Triclinic YSc5WO12 from first principles

This crystal was derived from Sc6WO12 (R-3) by replacing 16.7% of the Sc by Y in an ordered pattern.

How was it computed?
We optimised the atoms and lattice with plane-wave HSE06. For comparison we relaxed it with r2SCAN and the machine-learned potential PET-MAD-S 1.6.

Computing times, on virtual CPUs of a shared AMD EPYC server
Method | k-points | One run
HSE06 | 3×3×3 | 82 s on 2 CPUs
r2SCAN | 4×4×4 | 2.6 min on 1 CPU
r2SCAN+rVV10 | 4×4×4 | 87 s on 1 CPU
PET-MAD-S 1.6 | n/a | 1 s on 1 CPU
One run is the wall time to compute the 19-atom cell from scratch, at fixed geometry with those k-points, plus any analysis of its bands, orbitals and charges, which differs between methods. Semilocal runs correct the energies, forces and stresses of HSE06 for a coarse k-mesh, and a single run's time leaves them out.

Spin-orbit coupling is left out of the properties listed below, though the crystal holds W. The HSE06 k-mesh is coarse, which can put its gap about 0.05 eV off.

What does the calculation predict?
Property | HSE06 | r2SCAN | PET-MAD-S 1.6
Band gap (eV) | 4.82 | 3.66 | n/a
Formation energy (eV/atom) | −3.433 | −3.576 | n/a
Volume per atom (Å³) | 11.67 | 11.71 | 11.70
Bulk modulus (GPa) | n/a | n/a | 166

In HSE06 the gap is indirect.

What is known of its stability?
At 0 K, HSE06 finds no imaginary vibration at the zone centre. Its HSE06 energy of mixing from Sc6WO12 and Y6WO12 in the R-3 structure is +7 meV/atom.

Where are the atoms?
The crystal is triclinic (P1). Its primitive cell in extended XYZ format, in Å:
19
Lattice="4.5921 2.6864 2.8778 -4.6579 2.7069 2.9633 -0.015 -5.4567 2.9786" pbc="T T T"
O -1.069 -4.115 3.888
O 0.945 4.093 4.853
O -3.184 2.918 4.105
O 3.017 -2.984 4.762
O 3.904 1.247 3.962
O -3.983 -1.32 4.876
O -1.174 1.548 5.384
O 1.11 -1.634 3.483
O 1.835 0.134 5.307
O -1.95 -0.291 3.525
O -0.758 -1.729 5.332
O 0.823 1.784 3.498
Y -1.434 1.774 3.116
Sc 1.332 -1.817 5.652
Sc 2.106 0.217 3.203
Sc -2.175 -0.276 5.645
Sc -0.863 -2.023 3.196
Sc 0.807 1.913 5.61
W -0.097 -0.072 8.8